SrSc2ZrO6 (P-3m1)

SrSc2ZrO6 was derived from SrSc2HfO6 (P-3m1; itself made from YScO3 by substitution) by replacing Hf by Zr.

The geometry is from PBEsol (our DFT code, 420 eV cutoff) under symmetry constraints. Single-point runs followed with the hybrid HSE06 (our DFT code).

Computing times, on virtual CPUs of a shared AMD EPYC server
Method | k-points | One run
PBEsol (our DFT code) | 9×9×2 | 16 s on 1 CPU
r2SCAN (our DFT code) | 9×9×2 | 24 s on 1 CPU
HSE06 (our DFT code) | 5×5×1 | 22 s on 1 CPU
DD-r2SCANH (VASP) | 5×5×1 | not given
HSE06+BSE (VASP) | 8×8×2 | not given
One run is the wall time to compute the 10-atom cell from scratch, at fixed geometry with those k-points, plus any analysis of its bands, orbitals and charges, which differs between methods. One run of DD-r2SCANH (VASP) leaves out the run for its permittivity. The time of a method with +BSE in its name includes its semilocal bands and screening, but not the run whose gap it borrows.

For the thermal conductivity, force constants were fitted to randomly displaced supercells, with k-meshes of their own, for the phonons' Boltzmann equation with three-phonon, four-phonon and isotope scattering. The crystal is perfect, ordered and at its 0 K volume, and conduction and scattering by electrons are left out. With PBEsol, half of about 90 measured crystals came within a fifth and nine in ten within a factor of 1.7, not counting the softest and most anharmonic, for which no value is given. Heat that tunnels between modes is added, by Wigner's formula. Where vibrations are sensitive to thermal motion, as here, PBEsol has typically come out a sixth too low.

data_SrSc2ZrO6
_symmetry_space_group_name_H-M 'P-3m1'
_symmetry_Int_Tables_number 164
_cell_length_a 3.583
_cell_length_b 3.583
_cell_length_c 12.069
_cell_angle_alpha 90
_cell_angle_beta 90
_cell_angle_gamma 120
loop_
_atom_site_label
_atom_site_fract_x
_atom_site_fract_y
_atom_site_fract_z
O1 0.3333 0.6667 0.4434
O2 0.3333 0.6667 0.111
O3 0 0 0.3037
Sc1 0.3333 0.6667 0.2668
Sr1 0 0 0
Zr1 0 0 0.5

Band gap (eV): PBEsol gives 3.26, HSE06 gives 4.81
Formation energy (eV/atom): PBEsol gives −3.325
Volume per atom (Å³): PBEsol gives 13.42
Mean lattice thermal conductivity at 300 K (W/(m K)): PBEsol gives 4.50

In PBEsol the gap is nearly direct; the valence edge is mainly O p; the conduction edge is mainly Sc d. TASK in the program GPAW has no result, as it didn't converge within the allowed steps. Excitons were added by the Bethe-Salpeter equation (HSE06+BSE, in VASP), on r2SCAN bands moved rigidly to the gap of HSE06. In tests, such excitons' binding energies lay 10 to 90% above those of published calculations. The ions are held still. In a polar crystal their screening weakens the real binding, at times severalfold if it is well under 1 eV. The equation's k-mesh and limited bands can put its refractive index 5% off, or 10% near the absorption edge. HSE06's gap is often 1 to 3 eV too narrow in a wide-gap crystal, and about 1 eV in a thin film, which puts the excitons too low by as much, and an index up to 15% too high. In HSE06+BSE, the lowest direct exciton's binding energy is 0.70 eV, the lowest bright exciton's energy is 4.15 eV and the mean refractive index at 589 nm is 2.05. The binding energy counts from the smallest direct gap, and that exciton is bright.

At 0 K, PBEsol finds no imaginary vibration at the zone centre.